Relaxed structures: HfWN2

In HfWN2, every Hf atom was replaced by Ti or Mo. Each began in the structure of HfWN2, and the atoms and the lattice relaxed within its symmetry.

TiWN2 (P-6m2), relaxed in LDA (SIESTA):
{"group": "P-6m2", "cell": {"a": 2.828, "c": 5.532}, "sites": [["N", "2h", "1/3", "2/3", 0.2441], ["Ti", "1f", "2/3", "1/3", 0.5], ["W", "1e", "2/3", "1/3", 0]]}

TiWN2 (P-6m2), held on the lattice of HfWN2, relaxed in PBEsol (our DFT code):
{"group": "P-6m2", "cell": {"a": 2.918, "c": 5.85}, "sites": [["N", "2h", "1/3", "2/3", 0.2335], ["Ti", "1f", "2/3", "1/3", 0.5], ["W", "1e", "2/3", "1/3", 0]]}

TiWN2 (P-6m2), held on the lattice of HfWN2, relaxed in r2SCAN (our DFT code):
{"group": "P-6m2", "cell": {"a": 2.931, "c": 5.891}, "sites": [["N", "2h", "1/3", "2/3", 0.231], ["Ti", "1f", "2/3", "1/3", 0.5], ["W", "1e", "2/3", "1/3", 0]]}
